Relaxed structures: NaLiNb2O6

In NaLiNb2O6, one O atom in 24 (4-fold site) was replaced by H, N or F. All runs used one cell of 40 atoms, in which the atoms and the lattice relaxed.

NaLiNb2O6 (R3), relaxed in r2SCAN+D3(BJ):
{"group": "R3", "cell": {"a": 5.311, "c": 13.812}, "sites": [["Li", "3a", 0, 0, 0.7141], ["Na", "3a", 0, 0, 0.2345], ["Nb", "3a", 0, 0, 0.0013], ["Nb", "3a", 0, 0, 0.4978], ["O", "9b", 0.0037, 0.614, 0.767], ["O", "9b", 0.0106, 0.4215, 0.2692]]}

H substituting for O (4-fold site) in NaLiNb2O6 (R3), 1 in 24, relaxed in r2SCAN:
40
Lattice="-5.3335 -3.096 4.6052 5.3566 -3.1022 4.6277 0.0062 6.1501 4.5845" pbc="T T T"
Na 0.009 0.012 3.266
O -1.14 1.986 3.647
O -1.132 -1.932 3.702
O 2.318 -0.038 3.672
Nb -5.318 -3.084 4.616
Nb 0.001 -3.067 4.663
Nb -2.703 1.491 4.655
Nb 2.59 1.517 4.742
Li 2.767 -1.588 5.244
Li -0.108 3.151 5.234
Li -2.678 -1.585 5.257
O -1.605 -3.413 5.946
O 3.822 0.306 5.871
O -2.072 3.079 5.944
O 3.739 -3.344 6.006
O -4.736 -1.602 5.98
O 0.526 -1.609 6.031
O -1.596 0.296 5.962
O 1.094 1.237 5.972
O 1.032 4.855 5.976
Nb -5.301 -0.045 6.906
Nb 0.005 -0.005 6.945
Nb 2.657 4.593 6.875
Na -0.03 -3.093 7.926
Na -2.644 1.524 7.867
Na 2.701 1.467 7.931
O -1.121 -5.049 8.313
H -1.101 -1.142 8.251
O -3.779 -0.406 8.265
O 1.47 -0.44 8.323
O -0.41 1.427 8.322
O 4.932 1.452 8.346
O -3.722 3.458 8.293
O 1.622 3.458 8.31
O 2.234 -3.192 8.355
Li 0.088 0.03 10.011
O -2.033 -0.064 10.521
O 1.104 -1.799 10.622
O 1.058 1.769 10.587
Nb 2.694 1.52 11.479

H substituting for O (4-fold site) in NaLiNb2O6 (R3), 1 in 24, relaxed in PBEsol:
40
Lattice="-5.3376 -3.0959 4.5879 5.3567 -3.1001 4.6071 0.0059 6.1502 4.5673" pbc="T T T"
Nb 0.033 3.047 2.302
Na 0.005 0.014 3.288
O 2.335 -0.032 3.642
O -1.155 2.004 3.612
O -1.143 -1.951 3.666
Nb -5.321 -3.084 4.606
Nb 0 -3.061 4.662
Nb -2.7 1.485 4.658
Nb 2.596 1.517 4.735
Li -2.682 -1.589 5.235
Li 2.787 -1.588 5.224
Li -0.115 3.163 5.221
O 3.837 0.319 5.823
O -1.612 -3.429 5.9
O -4.749 -1.603 5.943
O -1.581 0.317 5.921
O -2.09 3.087 5.896
O 1.031 4.865 5.941
O 3.745 -3.346 5.966
O 0.487 -1.613 6.004
O 1.112 1.223 5.954
Nb 2.688 -4.622 6.873
Nb 0.008 0.003 6.94
Nb 2.654 4.595 6.854
Na -0.033 -3.084 7.939
Na -2.649 1.52 7.879
Na 2.697 1.462 7.956
H -1.114 -1.126 8.216
O -3.797 -0.428 8.228
O -3.735 3.47 8.244
O -1.135 -5.06 8.263
O 2.248 -3.193 8.31
O 1.455 -0.463 8.279
O -0.402 1.425 8.286
O 4.948 1.454 8.298
O 1.613 3.477 8.269
Li 0.087 0.031 9.984
O -2.043 -0.06 10.463
O 1.059 1.784 10.529
O 1.114 -1.808 10.579

H substituting for O (4-fold site) in NaLiNb2O6 (R3), 1 in 24, relaxed in r2SCAN+D3(BJ):
40
Lattice="-5.3057 -3.0805 4.5862 5.3318 -3.0873 4.6119 0.0072 6.1208 4.5678" pbc="T T T"
Na 0.012 0.011 3.255
O -1.125 1.965 3.633
O -1.121 -1.912 3.685
O 2.297 -0.039 3.657
Nb -5.292 -3.07 4.603
Nb 0.003 -3.054 4.648
Nb -2.691 1.485 4.639
Nb 2.584 1.515 4.724
Li -2.66 -1.574 5.25
Li 2.742 -1.573 5.243
Li -0.091 3.125 5.227
O -1.599 -3.375 5.925
O -1.604 0.27 5.94
O 3.791 0.287 5.85
O 1.073 1.256 5.943
O -2.045 3.057 5.924
O 3.718 -3.313 5.986
O -4.692 -1.597 5.958
O 0.553 -1.598 6.003
O 1.02 4.817 5.952
Nb -5.274 -0.044 6.881
Nb 0.005 -0.002 6.915
Nb 2.647 4.572 6.854
Na -2.63 1.52 7.833
Na -0.029 -3.074 7.896
Na 2.692 1.461 7.896
H -1.084 -1.147 8.217
O -3.749 -0.392 8.227
O -1.11 -5.017 8.277
O 2.212 -3.178 8.322
O 1.472 -0.427 8.286
O -0.417 1.418 8.289
O 4.902 1.441 8.316
O -3.696 3.436 8.259
O 1.624 3.431 8.274
Li 0.085 0.024 9.981
O -1.997 -0.064 10.478
O 1.046 1.749 10.546
O 1.086 -1.77 10.578
Nb 2.683 1.511 11.44

N substituting for O (4-fold site) in NaLiNb2O6 (R3), 1 in 24, spin-polarized, relaxed in r2SCAN:
40
Lattice="-5.3585 -3.0925 4.6328 5.3169 -3.0494 4.6134 0.0166 6.2008 4.6626" pbc="T T T"
Na -0.018 0.013 3.23
O -1.181 -1.878 3.742
O 2.202 -0.009 3.73
O -1.111 1.974 3.751
Nb -0.001 -3.063 4.626
Nb -2.674 1.514 4.672
Nb 2.591 1.526 4.715
Nb 0.024 6.179 4.667
Li 2.653 -1.558 5.248
Li -2.678 -1.574 5.274
Li -0.004 3.096 5.32
O -1.627 -3.316 6.019
O 3.698 -3.325 6
O -4.795 -1.545 6.019
O 0.626 -1.501 5.979
O -1.641 0.28 6.033
O 3.679 0.334 6.038
O -2.089 3.089 6.048
O 1.047 4.955 6.042
O 1.065 1.381 6.091
Nb 0.006 -0.012 6.93
Nb -2.637 4.635 6.945
Na -0.018 -3.099 7.863
Na 2.646 1.574 7.932
Na -2.656 1.512 7.951
N -1.127 -1.065 8.327
O -1.199 -4.971 8.363
O 2.196 -3.089 8.363
O -3.891 -0.371 8.388
O 1.447 -0.338 8.42
O -0.417 1.593 8.374
O 4.882 1.563 8.376
O -3.746 3.517 8.397
O 1.605 3.562 8.378
Li 0.036 0.158 9.997
O 1.035 -1.764 10.676
O -2.077 0.051 10.655
O 1.024 1.883 10.676
Nb -0.02 -3.05 11.546
Nb -2.66 1.58 11.558

N substituting for O (4-fold site) in NaLiNb2O6 (R3), 1 in 24, spin-polarized, relaxed in PBEsol:
40
Lattice="-5.3496 -3.0922 4.6129 5.3207 -3.058 4.6022 0.0151 6.1881 4.6329" pbc="T T T"
Na -0.009 0.011 3.252
O -1.181 -1.894 3.719
O 2.237 -0.018 3.697
O -1.132 1.984 3.709
Nb 0.004 -3.062 4.624
Nb 0.022 6.169 4.647
Nb -2.676 1.504 4.663
Nb 2.61 1.524 4.703
Li 2.661 -1.561 5.237
Li -2.669 -1.58 5.259
Li -0.001 3.087 5.312
O 0.625 -1.513 5.948
O -1.605 -3.332 5.986
O 3.716 -3.346 5.975
O -4.797 -1.557 5.984
O -1.629 0.279 5.979
O 3.689 0.329 5.997
O -2.098 3.073 6.003
O 1.058 4.944 5.996
O 1.069 1.37 6.058
Nb -5.33 -0.011 6.912
Nb 0.011 -0.015 6.904
Nb -2.639 4.623 6.914
Na -0.023 -3.085 7.876
Na -2.648 1.493 7.949
Na 2.646 1.554 7.933
O -1.189 -4.993 8.322
O 2.214 -3.108 8.322
N -1.15 -1.029 8.275
O -3.903 -0.401 8.344
O 4.899 1.54 8.331
O -0.39 1.579 8.319
O -3.744 3.513 8.341
O 1.604 3.562 8.326
O 1.429 -0.374 8.382
Li 0.041 0.139 9.96
O 1.058 -1.794 10.631
O -2.071 0.029 10.595
O 1.037 1.873 10.615
Nb -2.652 1.565 11.513

N substituting for O (4-fold site) in NaLiNb2O6 (R3), 1 in 24, spin-polarized, relaxed in r2SCAN+D3(BJ):
40
Lattice="-5.3328 -3.0772 4.6167 5.2923 -3.0377 4.5961 0.014 6.1609 4.6373" pbc="T T T"
Na -0.015 0.011 3.212
O -1.17 -1.859 3.727
O 2.186 -0.013 3.703
O -1.101 1.948 3.729
Nb 0.001 -3.048 4.613
Nb 0.023 6.141 4.644
Nb -2.662 1.506 4.655
Nb 2.576 1.518 4.696
Li 2.652 -1.541 5.243
Li -2.666 -1.558 5.268
Li -0.005 3.082 5.307
O -1.624 -3.289 5.996
O 3.678 -3.296 5.978
O -4.75 -1.544 5.993
O 0.639 -1.5 5.956
O -1.651 0.255 6.005
O 3.641 0.296 6.011
O -2.063 3.061 6.019
O 1.031 4.897 6.007
O 1.048 1.388 6.062
Nb 0.002 -0.013 6.902
Nb -2.626 4.606 6.916
Na -0.018 -3.084 7.832
Na -2.645 1.496 7.913
Na 2.63 1.556 7.896
O -1.188 -4.939 8.331
O 2.174 -3.085 8.328
N -1.118 -1.071 8.294
O -3.874 -0.365 8.35
O 4.843 1.541 8.334
O -0.426 1.573 8.332
O 1.603 3.527 8.335
O 1.443 -0.333 8.38
O -3.723 3.478 8.353
Li 0.037 0.13 9.975
O 1.012 -1.742 10.627
O -2.045 0.032 10.609
O 1.009 1.849 10.627
Nb -0.025 -3.042 11.5
Nb -2.649 1.56 11.51

F substituting for O (4-fold site) in NaLiNb2O6 (R3), 1 in 24, relaxed in r2SCAN:
40
Lattice="-5.4492 -3.1175 4.6686 5.3317 -3.0641 4.5688 -0.0123 6.1387 4.5902" pbc="T T T"
Nb -2.683 -1.509 2.327
Na -0.02 -0.022 3.248
O -1.237 -1.956 3.711
O 2.238 -0.035 3.664
O -1.15 1.931 3.709
Nb -5.375 -3.113 4.707
Nb -0.005 -3.067 4.682
Nb -2.685 1.488 4.681
Nb 2.519 1.514 4.771
Li 2.776 -1.55 5.221
Li -2.681 -1.562 5.283
Li -0.153 3.18 5.265
O 3.666 -3.342 5.942
O 3.695 0.314 5.912
O 0.981 1.267 5.926
O -1.711 -3.4 5.977
O -4.946 -1.597 6.008
O 0.449 -1.56 5.97
O -1.707 0.26 6.017
O -2.196 3.05 5.961
O 0.99 4.882 5.964
Nb -2.759 -4.609 6.953
Nb -5.41 0 6.966
Nb -0.039 0.026 6.953
Na -0.081 -3.152 7.918
Na -2.732 1.507 7.93
Na 2.664 1.513 7.977
O -1.302 -5.068 8.32
O 2.146 -3.163 8.318
F -1.162 -1.248 8.297
O -3.913 -0.437 8.29
O 1.419 -0.42 8.281
O -0.502 1.423 8.314
O 4.881 1.463 8.282
O -3.869 3.432 8.328
O 1.513 3.456 8.272
Li 0.024 0.05 9.992
O -2.244 -0.058 10.53
O 0.945 -1.816 10.572
O 0.943 1.794 10.581

F substituting for O (4-fold site) in NaLiNb2O6 (R3), 1 in 24, relaxed in PBEsol:
40
Lattice="-5.4365 -3.1132 4.6399 5.3343 -3.064 4.5555 -0.0083 6.1475 4.5781" pbc="T T T"
Nb -2.674 -1.508 2.323
Na -0.019 -0.018 3.272
O 2.253 -0.032 3.643
O -1.24 -1.971 3.682
O -1.152 1.959 3.682
Nb -5.366 -3.111 4.69
Nb -0.001 -3.067 4.676
Nb -2.679 1.492 4.677
Nb 2.529 1.516 4.761
Li 2.778 -1.549 5.21
Li -2.671 -1.559 5.26
Li -0.146 3.188 5.251
O -1.69 -3.412 5.934
O 3.684 -3.346 5.912
O 0.442 -1.551 5.931
O 3.708 0.335 5.882
O 0.993 1.261 5.9
O -2.202 3.064 5.923
O 0.998 4.903 5.938
O -4.948 -1.585 5.962
O -1.686 0.279 5.979
Nb -2.749 -4.61 6.928
Nb -5.398 0.004 6.943
Nb -0.026 0.032 6.937
Na -0.066 -3.157 7.918
Na -2.722 1.518 7.937
Na 2.669 1.521 7.991
F -1.16 -1.237 8.249
O -3.907 -0.445 8.242
O 1.421 -0.43 8.239
O 4.9 1.473 8.247
O 1.514 3.481 8.231
O -1.298 -5.082 8.269
O 2.173 -3.156 8.275
O -0.476 1.434 8.275
O -3.863 3.464 8.282
Li 0.058 0.064 9.969
O 0.977 -1.818 10.524
O -2.247 -0.042 10.469
O 0.964 1.817 10.534

F substituting for O (4-fold site) in NaLiNb2O6 (R3), 1 in 24, relaxed in r2SCAN+D3(BJ):
40
Lattice="-5.4087 -3.101 4.6413 5.3071 -3.051 4.5576 -0.0074 6.1141 4.5744" pbc="T T T"
Nb -2.664 -1.505 2.316
Na -0.016 -0.023 3.237
O -1.219 -1.937 3.691
O 2.222 -0.032 3.65
O -1.127 1.916 3.69
Nb -5.341 -3.1 4.684
Nb -0.001 -3.052 4.667
Nb -2.668 1.483 4.662
Nb 2.516 1.514 4.755
Li 2.731 -1.541 5.221
Li -2.683 -1.554 5.278
Li -0.138 3.155 5.255
O 3.652 -3.309 5.926
O 0.493 -1.544 5.934
O 3.67 0.297 5.894
O 0.973 1.295 5.904
O -2.154 3.038 5.934
O 0.985 4.845 5.942
O -1.691 -3.362 5.953
O -4.874 -1.588 5.975
O -1.698 0.242 5.992
Nb -2.732 -4.59 6.924
Nb -5.37 -0.002 6.932
Nb -0.026 0.032 6.923
Na -0.07 -3.14 7.88
Na -2.706 1.507 7.889
Na 2.657 1.507 7.948
O -3.866 -0.418 8.249
O 1.431 -0.407 8.241
O 1.525 3.435 8.233
O -1.276 -5.034 8.284
O 2.134 -3.147 8.286
F -1.13 -1.253 8.256
O -0.497 1.419 8.28
O 4.855 1.456 8.256
O -3.827 3.415 8.287
Li 0.003 0.05 9.972
O 0.949 -1.788 10.529
O -2.178 -0.052 10.479
O 0.944 1.778 10.541
